Zn6STeSe4 (C2/m)

This crystal was derived from Mg6SSe5 (C2/m) by replacing 20% of the Se by Te in an ordered pattern, then replacing Mg by Zn.

How was it computed?
The geometry is from r2SCAN (VASP, 450 eV cutoff) under symmetry constraints. Single-point runs followed with optPBE-vdW (VASP). Values from PBEsol (VASP) and the machine-learned potential PET-MAD-S 1.6 follow a separate relaxation.

Computing times, on virtual CPUs of a shared Intel Xeon server
Method | k-points | One run
r2SCAN (VASP) | 6×6×5 | 4.3 min on 16 CPUs
PBEsol (VASP) | 6×6×5 | 2.6 min on 4 CPUs
optPBE-vdW (VASP) | 6×6×5 | 6.9 min on 2 CPUs
PET-MAD-S 1.6 | n/a | under 1 s on 1 CPU
One run is the wall time to compute the 12-atom cell from scratch, at fixed geometry with those k-points, plus any analysis of its bands, orbitals and charges, which differs between methods.

A machine-learned potential finds that this structure, once disturbed, distorts and gains at least 174 meV per atom. The formation energy's elemental references include the S8 molecule. optPBE-vdW is a nonlocal van der Waals functional whose exchange was fitted to molecular dimers. The density of states is a broadened average over interpolated bands, and can be 20% or more from the value at the Fermi level itself.

Where are the atoms?
Monoclinic, C2/m (No. 12), with a = 6.547 Å, b = 11.424 Å, c = 6.530 Å, β = 108.8°
Zn 4i (0.716, 0, 0.248), 8j (0.269, 0.1686, 0.264)
S 2d (0, 1/2, 1/2)
Te 2a (0, 0, 0)
Se 4g (0, 0.3355, 0), 4h (0, 0.1704, 1/2)

What does the calculation predict?
Method | Formation energy (eV/atom) | Volume per atom (Å³) | Bulk modulus (GPa) | Density of states within 0.4 eV of E_F (states/eV per atom)
r2SCAN | −0.479 | 19.27 | n/a | 0.30
PBEsol | −0.373 | 18.69 | n/a | 0.33
PET-MAD-S 1.6 | −0.504 | 19.19 | 69 | n/a
optPBE-vdW | n/a | n/a | n/a | 0.34

It has no band gap in r2SCAN, and the states at the Fermi level are mainly Se p and Te p.

What is known of its stability?
At 0 K, PET-MAD-S 1.6 finds it unstable, with imaginary vibration at the zone centre (down to 71i cm⁻¹).